Computed properties of Mg2CdSn2S5 (R3m)

This crystal was modelled from Pb2CdSn2Se5 (R3m; itself made from PbSe by substitution) by replacing Se by S, then replacing Pb by Mg.

Method
VASP relaxed the cell in r2SCAN, with PBE PAW potentials (Mg, S, Cd, Sn_d), a 450 eV cutoff, Gaussian smearing of 0.1 eV. That geometry also served for G0W0@HSE06 (VASP). A copy was also relaxed with PBEsol (VASP).

Computing times, on virtual CPUs of a shared Intel Xeon server
Method | k-points | One run
r2SCAN (VASP) | 10×10×10 | 3.1 min on 6 CPUs
PBEsol (VASP) | 10×10×10 | 4.6 min on 2 CPUs
HSE06 (VASP) | 5×5×5 | 37 min on 16 CPUs
G0W0@HSE06 (VASP) | 3×3×3 | 68 min on 16 CPUs
evGW0@r2SCAN (VASP) | 3×3×3 | 32 min on 16 CPUs
One run is the wall time to compute the 10-atom cell from scratch, at fixed geometry with those k-points, plus any analysis of its bands, orbitals and charges, which differs between methods.

The G0W0@HSE06 gap is rough, as its basis and k-mesh aren't fully converged. The formation energy's elemental references include the S8 molecule.

Properties
Method | Band gap (eV) | Formation energy (eV/atom) | Volume per atom (Å³) | Harmonic-mean hole mass (m_e)
r2SCAN | 0.55 | −0.925 | 20.94 | n/a
G0W0@HSE06 | 1.03 | n/a | n/a | n/a
PBEsol | 0.36 | −0.845 | 20.46 | 0.45

In r2SCAN the gap is indirect; the valence edge is mainly S p and Sn s. The self-consistent evGW0@r2SCAN in the program VASP gives a band gap of 0.89 eV.

Stability
At 0 K, the machine-learned potential SevenNet-0 finds a vibration that is very soft or unstable.

Structure
data_Mg2CdSn2S5
_symmetry_space_group_name_H-M 'R3m'
_symmetry_Int_Tables_number 160
_cell_length_a 3.873
_cell_length_b 3.873
_cell_length_c 48.359
_cell_angle_alpha 90
_cell_angle_beta 90
_cell_angle_gamma 120
loop_
_atom_site_label
_atom_site_fract_x
_atom_site_fract_y
_atom_site_fract_z
S1 0 0 0.2981
S2 0 0 0.9048
S3 0 0 0.5063
S4 0 0 0.0991
S5 0 0 0.6909
Cd1 0 0 0.2055
Sn1 0 0 0.8029
Sn2 0 0 0.3958
Mg1 0 0 0.9951
Mg2 0 0 0.6014